Crystal record: Ba3VIr2O9 (P63/mmc)

The starting structure is that of LiBa3Ir2O9 (P63/mmc), with Li replaced by V.

VASP relaxed the atoms and the lattice in PBE+U, with PBE PAW potentials (O, V_pv, Ba_sv_GW, Ir), a 520 eV cutoff, Gaussian smearing of 0.05 eV, U = 3.25 eV on V d and 5×5×2 k-points along the computed cell's own vectors. r2SCAN was run once at that geometry, with no U, from the same starting spins. The spins are collinear and spin–orbit coupling is left out, so no moment has an orbital part. An atom's moment is the part within a sphere round it, so the atoms' moments needn't add up to the cell's. In a test, a search of spin orders like the one below ended with antiparallel spins for three in four known antiferromagnets, and with parallel ones for seven in eight ferromagnets.

Computing times, on virtual CPUs of a shared Intel Xeon server
Method | k-points | Work | Runs | Total CPU time
PBE+U (VASP) | 5×5×2 | 1 cell of 30 atoms, relaxed | 5 | 7.9 h
r2SCAN (VASP) | 5×5×2 | 1 cell of 30 atoms, fixed geometry | 1 | 98 min
A total includes any relaxation, mostly from another method's geometry, and further runs for band edges, spin states, other properties or references, whose cells and meshes can differ.

In a metal, r2SCAN tends to overstate moments. The PBE+U formation energy is against the pure elements, each relaxed by the same method but with no U on V. It includes the fitted corrections of Wang et al. (2021) that the Materials Project uses: −0.687 eV for each O and −1.700 eV for each V. In a test on known compounds, such values lay typically 0.05 eV per atom from measured enthalpies, and over 0.18 in one case of ten. It doesn't show whether the crystal is stable against other compounds.

The crystal is hexagonal (P63/mmc). Its 30-atom cell in POSCAR format:
Ba3VIr2O9
1.0
5.7238 0 0
-2.8619 4.957 0
0 0 14.3726
O V Ba Ir
18 2 6 4
Direct
0.6792 0.8396 0.0766
0.1604 0.3208 0.4234
0.8396 0.1604 0.9234
0.486 0.972 0.25
0.3208 0.1604 0.9234
0.1604 0.8396 0.0766
0.028 0.514 0.25
0.3208 0.1604 0.5766
0.972 0.486 0.75
0.8396 0.1604 0.5766
0.8396 0.6792 0.9234
0.1604 0.8396 0.4234
0.514 0.486 0.75
0.514 0.028 0.75
0.486 0.514 0.25
0.6792 0.8396 0.4234
0.1604 0.3208 0.0766
0.8396 0.6792 0.5766
0 0 0
0 0 0.5
0.3333 0.6667 0.9113
0.6667 0.3333 0.0887
0.6667 0.3333 0.4113
0 0 0.75
0.3333 0.6667 0.5887
0 0 0.25
0.6667 0.3333 0.6545
0.3333 0.6667 0.3455
0.6667 0.3333 0.8455
0.3333 0.6667 0.1545

Spin moments in μB, in the same order of atoms:
PBE+U: 0.06 0.06 0.06 0.03 0.06 0.06 0.03 0.06 0.03 0.06 0.06 0.06 0.03 0.03 0.03 0.06 0.06 0.06 −0.33 −0.33 0.00 0.00 0.00 0.00 0.00 0.00 0.39 0.39 0.39 0.39
r2SCAN: 0.06 0.06 0.06 0.04 0.06 0.06 0.04 0.06 0.04 0.06 0.06 0.06 0.04 0.04 0.04 0.06 0.06 0.06 −0.26 −0.26 0.00 0.00 0.00 0.00 0.00 0.00 0.39 0.39 0.39 0.39

Net spin moment of the 30-atom cell: PBE+U gives 1.95 μB, r2SCAN gives 2.00 μB
Formation energy: PBE+U gives −2.324 eV/atom
Volume: PBE+U gives 13.59 Å³ per atom

In PBE+U the state given has antiparallel spins that don't cancel, and no gap or one of under 0.1 eV. Its spins started with sizes of 3 μB on V and 1 μB on Ir. The crystal was first relaxed from a start with parallel spins, and two other patterns of signs were then tried at that geometry. The first state is the one given. The nearest other had no atom with a moment of 0.1 μB or more, with a net moment of 0.00 μB for this cell, and lay 12 meV per atom of Ir above it. An order that wasn't tried may lie lower. The relaxation kept the symmetry of the atoms and their starting spins. Any distortions of under 0.02 Å were then averaged out.